Relaxed structures: Ti2HfCN2

Films of Ti2HfCN2 with (010) faces were cut to different thicknesses. Each has the bulk's composition, and bare surfaces. Indices refer to the conventional cell of the ordered crystal (Imm2). The in-plane lattice was held at the bulk's, and all atoms relaxed.

The (010) surface of Ti2HfCN2 (Imm2), 4.3 Å film, relaxed in r2SCAN (VASP):
12
Lattice="9.3199 0 0 0 3.1021 0 0 0 15.1677" pbc="T T F"
C 3.178 0 6.401
N 9.234 0 6.472
Hf 1.553 1.551 6.472
N 6.246 0 6.583
Ti 4.671 1.551 6.623
Ti 7.737 1.551 6.668
Ti 0.011 0 8.545
Ti 3.077 0 8.5
N 1.586 1.551 8.585
Hf 6.213 0 8.696
N 4.575 1.551 8.696
C 7.838 1.551 8.767

The (010) surface of Ti2HfCN2 (Imm2), 6.5 Å film, relaxed in r2SCAN (VASP):
18
Lattice="9.3199 0 0 0 3.1021 0 0 0 17.3354" pbc="T T F"
C 3.171 0 6.436
N 6.255 0 6.46
N 9.252 0 6.461
Hf 1.55 1.551 6.563
Ti 4.65 1.551 6.617
Ti 7.75 1.551 6.622
Ti 3.129 0 8.668
Hf 6.208 0 8.668
Ti 9.285 0 8.668
N 1.559 1.551 8.668
N 4.613 1.551 8.668
C 7.809 1.551 8.668
Ti 4.65 1.551 10.719
Ti 7.75 1.551 10.714
Hf 1.55 1.551 10.772
C 3.171 0 10.899
N 6.255 0 10.876
N 9.252 0 10.874

The (010) surface of Ti2HfCN2 (Imm2), 8.7 Å film, relaxed in r2SCAN (VASP):
24
Lattice="9.3199 0 0 0 3.1021 0 0 0 19.5031" pbc="T T F"
C 3.179 0 6.425
N 6.249 0 6.51
N 9.249 0 6.48
Hf 1.553 1.551 6.525
Ti 4.653 1.551 6.622
Ti 7.749 1.551 6.65
N 1.558 1.551 8.572
N 4.621 1.551 8.622
Ti 3.139 0 8.689
Hf 6.218 0 8.731
Ti 9.265 0 8.705
C 7.807 1.551 8.661
C 3.147 0 10.842
Hf 1.558 1.551 10.772
Ti 4.605 1.551 10.798
Ti 7.799 1.551 10.814
N 6.218 0 10.931
N 9.281 0 10.882
Ti 3.089 0 12.853
Ti 9.313 0 12.881
Hf 6.213 0 12.978
N 1.589 1.551 12.993
N 4.589 1.551 13.023
C 7.839 1.551 13.079
